Crystal record: RuCo6 (R-3m)

The starting structure is that of Co (Fm-3m), with 1/7 of the Co replaced by Ru in one ordered arrangement.

Method
We optimised the atoms and lattice with plane-wave PBEsol, keeping the symmetry. For comparison we relaxed it with the machine-learned potential PET-OMat-S and r2SCAN.

Computing times, on virtual CPUs of a shared AMD EPYC server
Method | k-points | One run
PBEsol | 15×15×15 | 1.9 min on 2 CPUs
r2SCAN | 15×15×15 | 2.1 min on 2 CPUs
PET-OMat-S | n/a | under 1 s on 1 CPU
PBEsol+DMFT (w2dynamics) | 16×16×16 | not given
One run is the wall time to compute the 7-atom cell from scratch, at fixed geometry with those k-points, plus any analysis of its bands, orbitals and charges, which differs between methods. DMFT's k-points and times are for primitive cells, which can have fewer atoms, and one run covers its bands and all the iterations of its loop.

The density of states is a broadened average over interpolated bands, and can be 20% or more from the value at the Fermi level itself. Bulk RuCo6 was computed with parallel spins. At its relaxed geometry under PBEsol, one antiparallel start ends within 15 meV per magnetic atom, so the true order is left open.

Structure
Trigonal, R-3m (No. 166, hexagonal axes), with a = 2.506 Å, c = 42.216 Å
Co 6c (0, 0, 0.2166), 6c (0, 0, 0.0702), 6c (0, 0, 0.3567)
Ru 3b (0, 0, 1/2)

Properties
Property | Method and value
Formation energy (eV/atom) | PBEsol gives 0.109, PET-OMat-S gives 0.098
Bulk modulus (GPa) | PBEsol gives 247, PET-OMat-S gives 186
Density of states within 0.4 eV of E_F (states/eV per atom) | PBEsol gives 1.26, r2SCAN gives 0.83
Shear modulus (GPa) | PBEsol gives 125, PET-OMat-S gives 103

Stability
At 0 K, PBEsol finds no imaginary vibration at the zone centre. In PBEsol it is unstable against its elements.